Relaxed structures: Pd2F5

In Pd2F5, one F atom in 20 (site 2 of 3) was replaced by O, S or Cl. All runs used one cell of 28 atoms, in which the atoms and the lattice relaxed.

Pd2F5 (P-1), relaxed in PBEsol:
{"group": "P-1", "cell": {"a": 5.028, "b": 5.928, "c": 6.923, "alpha": 78.03, "beta": 68.76, "gamma": 89.85}, "sites": [["F", "2i", 0.0412, 0.9884, 0.7859], ["F", "2i", 0.1726, 0.4896, 0.7849], ["F", "2i", 0.2189, 0.3695, 0.4078], ["F", "2i", 0.3736, 0.8698, 0.4079], ["F", "2i", 0.4103, 0.7498, 0.0001], ["Pd", "2i", 0.1017, 0.7031, 0.2889], ["Pd", "2i", 0.3909, 0.7969, 0.711]]}

O substituting for F (site 2 of 3) in Pd2F5 (P-1), 1 in 20, relaxed in PBEsol:
28
Lattice="-6.5355 -2.5188 0.0793 1.272 5.1728 -5.8545 1.234 -4.804 -5.5402" pbc="T T T"
F 1.129 -0.038 -11.207
Pd -2.499 -0.942 -9.662
F -0.561 -1.811 -9.203
F -3.17 -2.479 -8.54
F 0.436 0.607 -8.501
F -2.102 -0.145 -7.744
Pd -0.232 -0.975 -7.297
F -4.959 0.714 -7.127
F -4.961 -4.306 -6.979
Pd -3.104 1.471 -6.885
Pd -3.171 -3.444 -6.704
F -1.204 2.341 -6.561
F -1.255 -2.727 -6.299
O -3.904 -1.898 -5.897
F -0.085 -0.223 -5.451
F -2.715 0.651 -4.987
F -2.794 -4.468 -4.778
Pd -0.879 1.378 -4.553
Pd -0.905 -3.64 -4.404
F 0.918 2.126 -4.318
F 0.893 -2.819 -4.156
Pd -3.801 -1.329 -4.124
F -1.893 -2.037 -3.572
F -4.47 -2.837 -2.791
F -0.873 0.361 -2.741
F -3.522 -0.334 -2.177
Pd -1.561 -1.183 -1.662
F -5.167 -2.114 -0.094

S substituting for F (site 2 of 3) in Pd2F5 (P-1), 1 in 20, relaxed in PBEsol:
28
Lattice="-6.5708 -2.5629 0.1367 1.3778 5.1311 -5.8616 1.3057 -4.9337 -5.7033" pbc="T T T"
Pd -2.344 -1.1 -9.777
F -0.438 -1.963 -9.317
F -3.035 -2.669 -8.744
F 0.616 0.479 -8.6
F -1.979 -0.272 -7.82
Pd -0.133 -1.118 -7.404
F 1.662 -1.969 -7.215
F -4.881 0.58 -7.085
Pd -3.08 -3.656 -6.874
Pd -2.982 1.361 -6.87
F -1.056 2.261 -6.544
F -1.189 -2.865 -6.404
S -4.047 -1.863 -6.135
F -3.744 2.96 -5.877
F -0.037 -0.283 -5.571
F -0.107 -5.306 -5.542
F -2.618 0.59 -4.975
F -2.754 -4.591 -4.853
Pd -0.854 -3.751 -4.507
Pd -0.81 1.318 -4.543
F 0.966 -2.927 -4.293
F 0.968 2.111 -4.258
Pd -3.802 -1.395 -4.061
F -1.884 -2.143 -3.613
F -4.497 -2.945 -2.763
F -0.823 0.307 -2.744
F -3.442 -0.462 -2.079
Pd -1.528 -1.243 -1.665

Cl substituting for F (site 2 of 3) in Pd2F5 (P-1), 1 in 20, relaxed in PBEsol:
28
Lattice="-6.4997 -2.5421 0.1018 1.3196 5.125 -5.8451 1.3157 -5.0323 -5.7635" pbc="T T T"
Pd -2.345 -1.203 -9.827
F -0.461 -2.049 -9.398
F -3.012 -2.791 -8.774
F 0.567 0.397 -8.638
F -2.011 -0.315 -7.897
Pd -0.171 -1.202 -7.473
F 1.635 -2.058 -7.274
F -4.822 0.571 -7.158
Pd -3.028 -3.796 -6.956
Pd -2.978 1.342 -6.898
F -1.164 -2.947 -6.492
F -1.09 2.208 -6.526
Cl -3.962 -1.92 -6.135
F -3.727 2.949 -5.856
F -0.094 -5.379 -5.663
F -0.154 -0.344 -5.664
F -2.655 0.537 -4.981
F -2.702 -4.651 -4.919
Pd -0.835 -3.812 -4.56
Pd -0.819 1.291 -4.569
F 0.982 -3.004 -4.332
F -5.532 -0.429 -4.163
Pd -3.732 -1.286 -4
F -1.87 -2.132 -3.619
F -4.417 -2.905 -2.789
F -0.807 0.321 -2.795
F -3.411 -0.433 -2.06
Pd -1.487 -1.253 -1.679
